Relaxed structures from a DFT study of Ce on Zn's site in ZnO (P63mc)

They can include metastable forms and reference structures, such as a clean host or a free molecule. Learned potentials proposed many of the starting structures, and made any amorphous part.

A periodic cell (CeO36Zn35), relaxed in DD-RSH-CAM:
72
Lattice="9.7064 0 0 4.8532 8.406 0 0 0 10.4233" pbc="T T T"
Zn 3.33 1.885 0.031
Zn 6.387 1.886 0.032
Zn 8.03 4.739 0.035
Zn 11.389 4.737 0.033
Zn 6.506 7.379 0.033
Zn 12.917 7.383 0.033
Zn 9.712 7.471 0.008
O 3.228 1.863 1.992
O 6.49 1.864 1.992
O 4.86 4.673 1.965
O 8.105 4.667 1.995
O 11.319 4.666 1.995
O 6.475 7.49 1.992
O 9.713 7.474 1.975
O 12.951 7.49 1.992
O 9.712 1.875 2.053
Zn 4.858 0.927 2.617
Zn 3.25 3.743 2.609
Zn 6.467 3.742 2.611
Zn 4.859 6.529 2.61
Zn 8.102 6.546 2.618
Zn 11.324 6.545 2.617
Zn 1.675 0.907 2.713
Zn 8.043 0.907 2.712
Zn 9.712 3.801 2.713
O 4.858 0.93 4.582
O 3.246 3.741 4.578
O 6.471 3.74 4.579
O 4.857 6.533 4.579
O 8.098 6.541 4.584
O 11.325 6.542 4.583
O 1.612 0.94 4.662
O 8.104 0.941 4.662
O 9.711 3.725 4.664
Zn 3.265 1.887 5.204
Zn 6.452 1.886 5.206
Zn 4.859 4.672 5.214
Zn 8.067 4.684 5.207
Zn 11.356 4.684 5.207
Zn 6.474 7.443 5.205
Zn 12.95 7.444 5.207
Zn 9.713 7.474 5.212
Zn 9.712 1.869 5.3
O 3.265 1.885 7.178
O 6.455 1.884 7.181
O 4.859 4.671 7.192
O 8.07 4.682 7.183
O 11.352 4.682 7.182
O 6.476 7.444 7.18
O 12.949 7.447 7.183
O 9.713 7.473 7.189
O 9.715 1.867 7.374
Zn 1.7 0.89 7.697
Zn 8.021 0.893 7.703
Zn 9.711 3.82 7.705
Zn 4.859 0.928 7.8
Zn 3.251 3.742 7.813
Zn 6.466 3.742 7.815
Zn 4.858 6.527 7.813
Zn 8.101 6.541 7.801
Zn 11.323 6.541 7.801
O 1.742 0.86 9.746
O 4.858 0.918 9.782
O 7.98 0.867 9.754
O 3.226 3.727 9.8
O 6.487 3.728 9.802
O 9.708 3.864 9.758
O 8.108 6.544 9.781
O 11.315 6.543 9.782
O 4.857 6.551 9.8
Ce 9.712 1.864 10.36
Zn 4.856 4.669 10.416
